Relaxed structures: Ga4AlAs2Sb3

In Ga4AlAs2Sb3, a fraction x of the Ga atoms was replaced by In. Every composition used one cell of 10 atoms with 4 of these sites, and the atoms and the lattice relaxed.

Ga4AlAs2Sb3 (Cm), relaxed in GAM (VASP):
{"group": "Cm", "cell": {"a": 14.324, "b": 4.329, "c": 10.593, "beta": 119.54}, "sites": [["Al", "2a", 0.1882, 0, 0.7851], ["As", "2a", 0.0996, 0.5, 0.6487], ["As", "2a", 0.3043, 0.5, 0.4532], ["Ga", "2a", 0.1128, 0.5, 0.416], ["Ga", "2a", 0.2999, 0.5, 0.2109], ["Ga", "2a", 0.4025, 0, 0.5884], ["Ga", "2a", 0.4958, 0.5, 0.9992], ["Sb", "2a", 0.0051, 0, 0.2606], ["Sb", "2a", 0.1987, 0, 0.0483], ["Sb", "2a", 0.3931, 0, 0.8396]]}

Ga4AlAs2Sb3 (Cm), relaxed in r2SCAN+rVV10 (our DFT code):
{"group": "Cm", "cell": {"a": 13.883, "b": 4.198, "c": 10.274, "beta": 119.56}, "sites": [["Al", "2a", 0.1871, 0, 0.7837], ["As", "2a", 0.0978, 0.5, 0.6458], ["As", "2a", 0.3045, 0.5, 0.4547], ["Ga", "2a", 0.1135, 0.5, 0.4159], ["Ga", "2a", 0.3002, 0.5, 0.2132], ["Ga", "2a", 0.4021, 0, 0.5868], ["Ga", "2a", 0.4958, 0.5, 0.9998], ["Sb", "2a", 0.005, 0, 0.2609], ["Sb", "2a", 0.1996, 0, 0.0507], ["Sb", "2a", 0.3944, 0, 0.8386]]}

Ga4AlAs2Sb3 (Cm), relaxed in B3LYP (our DFT code):
{"group": "Cm", "cell": {"a": 14.173, "b": 4.275, "c": 10.484, "beta": 119.49}, "sites": [["Al", "2a", 0.3119, 0.5, 0.2152], ["As", "2a", 0.1958, 0, 0.5465], ["As", "2a", 0.4012, 0, 0.3526], ["Ga", "2a", 0.0038, 0, 0.0004], ["Ga", "2a", 0.0977, 0.5, 0.4117], ["Ga", "2a", 0.2, 0, 0.7883], ["Ga", "2a", 0.3874, 0, 0.5845], ["Sb", "2a", 0.1061, 0.5, 0.1604], ["Sb", "2a", 0.3009, 0.5, 0.9507], ["Sb", "2a", 0.4952, 0.5, 0.7397]]}

Ga4AlAs2Sb3 (Cm), relaxed in LDA (CP2K):
{"group": "Cm", "cell": {"a": 13.791, "b": 4.174, "c": 10.2, "beta": 119.6}, "sites": [["Al", "2a", 0.3123, 0.5, 0.2155], ["As", "2a", 0.1956, 0, 0.5454], ["As", "2a", 0.4019, 0, 0.3538], ["Ga", "2a", 0.0041, 0, 0.0003], ["Ga", "2a", 0.098, 0.5, 0.4129], ["Ga", "2a", 0.1998, 0, 0.7874], ["Ga", "2a", 0.3871, 0, 0.5848], ["Sb", "2a", 0.1055, 0.5, 0.161], ["Sb", "2a", 0.3005, 0.5, 0.9494], ["Sb", "2a", 0.4952, 0.5, 0.7394]]}

InGa3AlAs2Sb3 (Cm), relaxed in PBEsol (our DFT code):
{"group": "Cm", "cell": {"a": 14.039, "b": 4.256, "c": 10.435, "beta": 119.4}, "sites": [["Al", "2a", 0.1843, 0, 0.7818], ["As", "2a", 0.0959, 0.5, 0.6484], ["As", "2a", 0.3027, 0.5, 0.4512], ["Ga", "2a", 0.1159, 0.5, 0.424], ["Ga", "2a", 0.3023, 0.5, 0.2151], ["Ga", "2a", 0.3994, 0, 0.5788], ["In", "2a", 0.4962, 0.5, 0.001], ["Sb", "2a", 0.0085, 0, 0.2758], ["Sb", "2a", 0.2103, 0, 0.0529], ["Sb", "2a", 0.3846, 0, 0.821]]}

InGa3AlAs2Sb3 (Cm), relaxed in r2SCAN+rVV10 (our DFT code):
{"group": "Cm", "cell": {"a": 14.029, "b": 4.248, "c": 10.432, "beta": 119.37}, "sites": [["Al", "2a", 0.1842, 0, 0.7817], ["As", "2a", 0.0957, 0.5, 0.6486], ["As", "2a", 0.3026, 0.5, 0.4508], ["Ga", "2a", 0.1159, 0.5, 0.4243], ["Ga", "2a", 0.3026, 0.5, 0.2152], ["Ga", "2a", 0.3993, 0, 0.5788], ["In", "2a", 0.4963, 0.5, 0.0011], ["Sb", "2a", 0.0087, 0, 0.276], ["Sb", "2a", 0.2103, 0, 0.0529], ["Sb", "2a", 0.3843, 0, 0.8206]]}

In2Ga2AlAs2Sb3 (Cm), relaxed in r2SCAN (our DFT code):
{"group": "Cm", "cell": {"a": 14.319, "b": 4.327, "c": 10.596, "beta": 119.33}, "sites": [["Al", "2a", 0.3105, 0.5, 0.215], ["As", "2a", 0.2082, 0, 0.5651], ["As", "2a", 0.3928, 0, 0.3475], ["Ga", "2a", 0.2009, 0, 0.793], ["Ga", "2a", 0.388, 0, 0.5795], ["In", "2a", 0.0011, 0, 0.9909], ["In", "2a", 0.1001, 0.5, 0.422], ["Sb", "2a", 0.111, 0.5, 0.1643], ["Sb", "2a", 0.2928, 0.5, 0.9507], ["Sb", "2a", 0.4947, 0.5, 0.7221]]}

In2Ga2AlAs2Sb3 (Cm), relaxed in PBEsol (our DFT code):
{"group": "Cm", "cell": {"a": 14.257, "b": 4.315, "c": 10.555, "beta": 119.36}, "sites": [["Al", "2a", 0.1891, 0, 0.7849], ["As", "2a", 0.1071, 0.5, 0.6524], ["As", "2a", 0.292, 0.5, 0.4353], ["Ga", "2a", 0.1122, 0.5, 0.4204], ["Ga", "2a", 0.2989, 0.5, 0.2068], ["In", "2a", 0.4001, 0, 0.5778], ["In", "2a", 0.4988, 0.5, 0.0093], ["Sb", "2a", 0.0053, 0, 0.2781], ["Sb", "2a", 0.2073, 0, 0.0494], ["Sb", "2a", 0.3892, 0, 0.8356]]}

In2Ga2AlAs2Sb3 (Cm), relaxed in GAM (VASP):
{"group": "Cm", "cell": {"a": 14.724, "b": 4.446, "c": 10.88, "beta": 119.35}, "sites": [["Al", "2a", 0.3098, 0.5, 0.2137], ["As", "2a", 0.207, 0, 0.5643], ["As", "2a", 0.3922, 0, 0.3461], ["Ga", "2a", 0.2005, 0, 0.7938], ["Ga", "2a", 0.3883, 0, 0.5799], ["In", "2a", 0.0016, 0, 0.9931], ["In", "2a", 0.1, 0.5, 0.4196], ["Sb", "2a", 0.1124, 0.5, 0.1631], ["Sb", "2a", 0.2938, 0.5, 0.9524], ["Sb", "2a", 0.4944, 0.5, 0.724]]}

In2Ga2AlAs2Sb3 (Cm), relaxed in r2SCAN+rVV10 (our DFT code):
{"group": "Cm", "cell": {"a": 14.254, "b": 4.309, "c": 10.552, "beta": 119.33}, "sites": [["Al", "2a", 0.3107, 0.5, 0.2151], ["As", "2a", 0.2083, 0, 0.5652], ["As", "2a", 0.3928, 0, 0.3474], ["Ga", "2a", 0.201, 0, 0.7931], ["Ga", "2a", 0.3878, 0, 0.5793], ["In", "2a", 0.0011, 0, 0.9905], ["In", "2a", 0.1, 0.5, 0.4224], ["Sb", "2a", 0.111, 0.5, 0.1646], ["Sb", "2a", 0.2927, 0.5, 0.9507], ["Sb", "2a", 0.4947, 0.5, 0.7217]]}

In2Ga2AlAs2Sb3 (Cm), relaxed in B3LYP (our DFT code):
{"group": "Cm", "cell": {"a": 14.56, "b": 4.387, "c": 10.764, "beta": 119.29}, "sites": [["Al", "2a", 0.3096, 0.5, 0.214], ["As", "2a", 0.2074, 0, 0.5642], ["As", "2a", 0.3929, 0, 0.347], ["Ga", "2a", 0.2006, 0, 0.7933], ["Ga", "2a", 0.3886, 0, 0.5803], ["In", "2a", 0.0012, 0, 0.9923], ["In", "2a", 0.0999, 0.5, 0.4198], ["Sb", "2a", 0.1113, 0.5, 0.1632], ["Sb", "2a", 0.2937, 0.5, 0.9515], ["Sb", "2a", 0.4948, 0.5, 0.7243]]}

In2Ga2AlAs2Sb3 (Cm), relaxed in HSE06 (our DFT code):
{"group": "Cm", "cell": {"a": 14.325, "b": 4.324, "c": 10.599, "beta": 119.29}, "sites": [["Al", "2a", 0.3103, 0.5, 0.2145], ["As", "2a", 0.2076, 0, 0.5644], ["As", "2a", 0.393, 0, 0.3474], ["Ga", "2a", 0.2008, 0, 0.7932], ["Ga", "2a", 0.388, 0, 0.5797], ["In", "2a", 0.0013, 0, 0.9914], ["In", "2a", 0.0999, 0.5, 0.4212], ["Sb", "2a", 0.111, 0.5, 0.1641], ["Sb", "2a", 0.2932, 0.5, 0.951], ["Sb", "2a", 0.4947, 0.5, 0.723]]}

In2Ga2AlAs2Sb3 (Cm), relaxed in LDA (CP2K):
{"group": "Cm", "cell": {"a": 14.149, "b": 4.282, "c": 10.471, "beta": 119.38}, "sites": [["Al", "2a", 0.1895, 0, 0.7856], ["As", "2a", 0.1074, 0.5, 0.6527], ["As", "2a", 0.292, 0.5, 0.4351], ["Ga", "2a", 0.1116, 0.5, 0.4198], ["Ga", "2a", 0.299, 0.5, 0.2063], ["In", "2a", 0.4001, 0, 0.5784], ["In", "2a", 0.4988, 0.5, 0.0091], ["Sb", "2a", 0.0052, 0, 0.2776], ["Sb", "2a", 0.2072, 0, 0.0494], ["Sb", "2a", 0.3891, 0, 0.8359]]}

In3GaAlAs2Sb3 (Cm), relaxed in PBEsol (our DFT code):
{"group": "Cm", "cell": {"a": 14.517, "b": 4.37, "c": 10.696, "beta": 119.64}, "sites": [["Al", "2a", 0.3091, 0.5, 0.207], ["As", "2a", 0.1972, 0, 0.5621], ["As", "2a", 0.3906, 0, 0.333], ["Ga", "2a", 0.2029, 0, 0.7955], ["In", "2a", 0.0045, 0, 0.0004], ["In", "2a", 0.0962, 0.5, 0.4185], ["In", "2a", 0.3859, 0, 0.5783], ["Sb", "2a", 0.0037, 0, 0.7387], ["Sb", "2a", 0.1145, 0.5, 0.1687], ["Sb", "2a", 0.2954, 0.5, 0.9479]]}

In3GaAlAs2Sb3 (Cm), relaxed in r2SCAN+rVV10 (our DFT code):
{"group": "Cm", "cell": {"a": 14.515, "b": 4.365, "c": 10.691, "beta": 119.63}, "sites": [["Al", "2a", 0.1909, 0, 0.7931], ["As", "2a", 0.1094, 0.5, 0.6674], ["As", "2a", 0.3027, 0.5, 0.4374], ["Ga", "2a", 0.2972, 0.5, 0.2044], ["In", "2a", 0.1142, 0.5, 0.422], ["In", "2a", 0.4038, 0, 0.5814], ["In", "2a", 0.4955, 0.5, 0.9997], ["Sb", "2a", 0.2047, 0, 0.0521], ["Sb", "2a", 0.3852, 0, 0.8311], ["Sb", "2a", 0.4963, 0.5, 0.2615]]}

In3GaAlAs2Sb3 (Cm), relaxed in HSE06 (our DFT code):
{"group": "Cm", "cell": {"a": 14.574, "b": 4.38, "c": 10.739, "beta": 119.56}, "sites": [["Al", "2a", 0.3087, 0.5, 0.2067], ["As", "2a", 0.1972, 0, 0.5619], ["As", "2a", 0.391, 0, 0.3335], ["Ga", "2a", 0.2025, 0, 0.7955], ["In", "2a", 0.0045, 0, 0.0005], ["In", "2a", 0.0963, 0.5, 0.4177], ["In", "2a", 0.3863, 0, 0.5788], ["Sb", "2a", 0.0034, 0, 0.7391], ["Sb", "2a", 0.1144, 0.5, 0.168], ["Sb", "2a", 0.2956, 0.5, 0.9484]]}

In4AlAs2Sb3 (Cm), relaxed in r2SCAN (our DFT code):
{"group": "Cm", "cell": {"a": 14.762, "b": 4.445, "c": 10.905, "beta": 119.64}, "sites": [["Al", "2a", 0.3119, 0.5, 0.2143], ["As", "2a", 0.1933, 0, 0.5476], ["As", "2a", 0.3923, 0, 0.3366], ["In", "2a", 0.0079, 0, 0.0032], ["In", "2a", 0.0942, 0.5, 0.4097], ["In", "2a", 0.2022, 0, 0.7959], ["In", "2a", 0.3832, 0, 0.5756], ["Sb", "2a", 0.1166, 0.5, 0.1658], ["Sb", "2a", 0.3052, 0.5, 0.9648], ["Sb", "2a", 0.4933, 0.5, 0.7364]]}

In4AlAs2Sb3 (Cm), relaxed in PBEsol (our DFT code):
{"group": "Cm", "cell": {"a": 14.697, "b": 4.429, "c": 10.856, "beta": 119.69}, "sites": [["Al", "2a", 0.1879, 0, 0.7854], ["As", "2a", 0.1077, 0.5, 0.6633], ["As", "2a", 0.3067, 0.5, 0.4527], ["In", "2a", 0.1168, 0.5, 0.4244], ["In", "2a", 0.2977, 0.5, 0.2042], ["In", "2a", 0.4059, 0, 0.5901], ["In", "2a", 0.4921, 0.5, 0.9969], ["Sb", "2a", 0.0065, 0, 0.2636], ["Sb", "2a", 0.1949, 0, 0.0354], ["Sb", "2a", 0.3837, 0, 0.834]]}

In4AlAs2Sb3 (Cm), relaxed in GAM (VASP):
{"group": "Cm", "cell": {"a": 15.161, "b": 4.568, "c": 11.2, "beta": 119.56}, "sites": [["Al", "2a", 0.3107, 0.5, 0.2123], ["As", "2a", 0.1937, 0, 0.5484], ["As", "2a", 0.3916, 0, 0.3358], ["In", "2a", 0.008, 0, 0.004], ["In", "2a", 0.0944, 0.5, 0.409], ["In", "2a", 0.202, 0, 0.7967], ["In", "2a", 0.3842, 0, 0.5767], ["Sb", "2a", 0.1169, 0.5, 0.1645], ["Sb", "2a", 0.3053, 0.5, 0.9655], ["Sb", "2a", 0.4933, 0.5, 0.7371]]}

In4AlAs2Sb3 (Cm), relaxed in r2SCAN+rVV10 (our DFT code):
{"group": "Cm", "cell": {"a": 14.694, "b": 4.425, "c": 10.855, "beta": 119.66}, "sites": [["Al", "2a", 0.3121, 0.5, 0.2146], ["As", "2a", 0.1932, 0, 0.5475], ["As", "2a", 0.3922, 0, 0.3365], ["In", "2a", 0.008, 0, 0.0031], ["In", "2a", 0.094, 0.5, 0.4099], ["In", "2a", 0.2023, 0, 0.7959], ["In", "2a", 0.383, 0, 0.5753], ["Sb", "2a", 0.1166, 0.5, 0.1661], ["Sb", "2a", 0.3052, 0.5, 0.9649], ["Sb", "2a", 0.4933, 0.5, 0.7361]]}

In4AlAs2Sb3 (Cm), relaxed in B3LYP (our DFT code):
{"group": "Cm", "cell": {"a": 14.973, "b": 4.508, "c": 11.062, "beta": 119.55}, "sites": [["Al", "2a", 0.1892, 0, 0.7872], ["As", "2a", 0.1077, 0.5, 0.6632], ["As", "2a", 0.3063, 0.5, 0.4519], ["In", "2a", 0.1155, 0.5, 0.4227], ["In", "2a", 0.298, 0.5, 0.2036], ["In", "2a", 0.4054, 0, 0.5911], ["In", "2a", 0.4924, 0.5, 0.9964], ["Sb", "2a", 0.0064, 0, 0.2627], ["Sb", "2a", 0.195, 0, 0.0355], ["Sb", "2a", 0.384, 0, 0.8356]]}

In4AlAs2Sb3 (Cm), relaxed in HSE06 (our DFT code):
{"group": "Cm", "cell": {"a": 14.751, "b": 4.438, "c": 10.899, "beta": 119.59}, "sites": [["Al", "2a", 0.3115, 0.5, 0.2138], ["As", "2a", 0.1935, 0, 0.5477], ["As", "2a", 0.3925, 0, 0.337], ["In", "2a", 0.0077, 0, 0.0032], ["In", "2a", 0.0943, 0.5, 0.4095], ["In", "2a", 0.2021, 0, 0.7959], ["In", "2a", 0.3836, 0, 0.5761], ["Sb", "2a", 0.1162, 0.5, 0.1654], ["Sb", "2a", 0.3051, 0.5, 0.9645], ["Sb", "2a", 0.4935, 0.5, 0.7368]]}

In4AlAs2Sb3 (Cm), relaxed in LDA (CP2K):
{"group": "Cm", "cell": {"a": 14.579, "b": 4.396, "c": 10.768, "beta": 119.7}, "sites": [["Al", "2a", 0.3116, 0.5, 0.2141], ["As", "2a", 0.1936, 0, 0.5475], ["As", "2a", 0.3921, 0, 0.3364], ["In", "2a", 0.0077, 0, 0.0032], ["In", "2a", 0.0942, 0.5, 0.4096], ["In", "2a", 0.2023, 0, 0.7962], ["In", "2a", 0.3839, 0, 0.5762], ["Sb", "2a", 0.1161, 0.5, 0.1655], ["Sb", "2a", 0.305, 0.5, 0.9646], ["Sb", "2a", 0.4936, 0.5, 0.7367]]}
